Relaxed structures: ZnGeO3

The amount of B in ZnGeO3 was varied, by putting it in place of one Ge atom in cells of 40 and 20 atoms. In each cell the atoms and the lattice relaxed.

B substituting for Ge in ZnGeO3 (R-3), 12.5% B, spin-polarized, relaxed in PBE (VASP):
{"group": "R3", "cell": {"a": 10.02, "c": 14.175}, "sites": [["B", "3a", 0, 0, 0.0937], ["Ge", "3a", 0, 0, 0.8423], ["Ge", "9b", 0.0026, 0.5047, 0.1562], ["Ge", "9b", 0.0078, 0.4995, 0.8479], ["O", "9b", 0.0053, 0.6829, 0.5752], ["O", "9b", 0.0116, 0.189, 0.5769], ["O", "9b", 0.0153, 0.8677, 0.0907], ["O", "9b", 0.0169, 0.3421, 0.0959], ["O", "9b", 0.0228, 0.1759, 0.2603], ["O", "9b", 0.151, 0.6836, 0.0919], ["O", "9b", 0.1599, 0.1463, 0.7565], ["O", "9b", 0.174, 0.0246, 0.91], ["Zn", "3a", 0, 0, 0.351], ["Zn", "3a", 0, 0, 0.6314], ["Zn", "9b", 0.0012, 0.4991, 0.6317], ["Zn", "9b", 0.1668, 0.8319, 0.7006]]}

B substituting for Ge in ZnGeO3 (R-3), 25% B, relaxed in PBE (VASP):
20
Lattice="-2.4817 4.2984 0 4.9633 0 0 -2.4817 1.4328 -9.5113" pbc="T T T"
Zn -2.482 4.298 -8.948
B 2.482 1.433 -8.155
O -1.072 1.613 -8.223
O 1.621 2.563 -8.223
O -0.549 4.42 -8.223
Ge 0 2.866 -6.816
O 0.852 1.541 -5.899
O -1.573 2.79 -5.899
O 0.721 4.266 -5.899
Zn -2.482 4.298 -5.114
Zn 2.482 1.433 -4.55
O -0.707 1.364 -3.387
O 1.654 3.004 -3.387
O -0.947 4.229 -3.387
Ge 0 2.866 -2.503
Ge -2.482 4.298 -2.212
O 0.624 1.5 -1.23
O -1.494 3.008 -1.23
O 0.871 4.088 -1.23
Zn 2.482 1.433 -0.602
